Crystal record: BaZr3O6 (R32)

This crystal was modelled from BaTi3O6 (R32; itself made from LaAlO3 by substitution) by replacing Ti by Zr.

The geometry is from PBEsol (Quantum ESPRESSO, 45 Ry cutoff) under symmetry constraints. Values from the machine-learned potential SevenNet-l3i5 follow a separate relaxation.

Computing times, on virtual CPUs of a shared server
Method | k-points | One run
PBEsol (Quantum ESPRESSO) | 7×7×7 | 2.1 min on 6 CPUs
SevenNet-l3i5 | n/a | under 1 s on 1 CPU
One run is the wall time to compute the 10-atom cell from scratch, at fixed geometry with those k-points, plus any analysis of its bands, orbitals and charges, which differs between methods.

A machine-learned potential finds that this structure, once disturbed, distorts and gains at least 123 meV per atom.

Property | Method and value
Formation energy (eV/atom) | PBEsol gives −2.992, SevenNet-l3i5 gives −2.870
Volume per atom (Å³) | PBEsol gives 13.57, SevenNet-l3i5 gives 14.44

It has no band gap in PBEsol.

At 0 K, SevenNet-l3i5 finds it unstable, with imaginary vibration at the zone centre (down to 178i cm⁻¹).

The crystal is trigonal (R32). Its primitive cell in POSCAR format:
BaZr3O6
1.0
2.9835 1.7225 4.4006
-2.9835 1.7225 4.4006
0 -3.445 4.4006
O Zr Ba
6 3 1
Direct
0.647 0 0.353
0 0.353 0.647
0.353 0.647 0
0.923 0.5 0.077
0.077 0.923 0.5
0.5 0.077 0.923
0.7588 0.7588 0.7588
0.2412 0.2412 0.2412
0 0 0
0.5 0.5 0.5